Relaxed structures: TaReS2Se2

In TaReS2Se2, every Re atom was replaced by V, Nb or W. Each began in the structure of TaReS2Se2, and the atoms and the lattice relaxed within its symmetry.

TaNbS2Se2 (P3m1), relaxed in PBE+D3(BJ) (GPAW):
{"group": "P3m1", "cell": {"a": 3.36, "c": 12.327}, "sites": [["Nb", "1c", "2/3", "1/3", 0.7436], ["S", "1a", 0, 0, 0.6212], ["S", "1c", "2/3", "1/3", 0.1214], ["Se", "1a", 0, 0, 0.884], ["Se", "1c", "2/3", "1/3", 0.3851], ["Ta", "1a", 0, 0, 0.2447]]}

TaVS2Se2 (P3m1), held on the lattice of TaReS2Se2, spin-polarized, relaxed in PBE+D3(BJ) (GPAW):
{"group": "P3m1", "cell": {"a": 3.312, "c": 11.961}, "sites": [["S", "1a", 0, 0, 0.6267], ["S", "1c", "2/3", "1/3", 0.1164], ["Se", "1a", 0, 0, 0.879], ["Se", "1c", "2/3", "1/3", 0.3903], ["Ta", "1a", 0, 0, 0.2449], ["V", "1c", "2/3", "1/3", 0.7426]]}
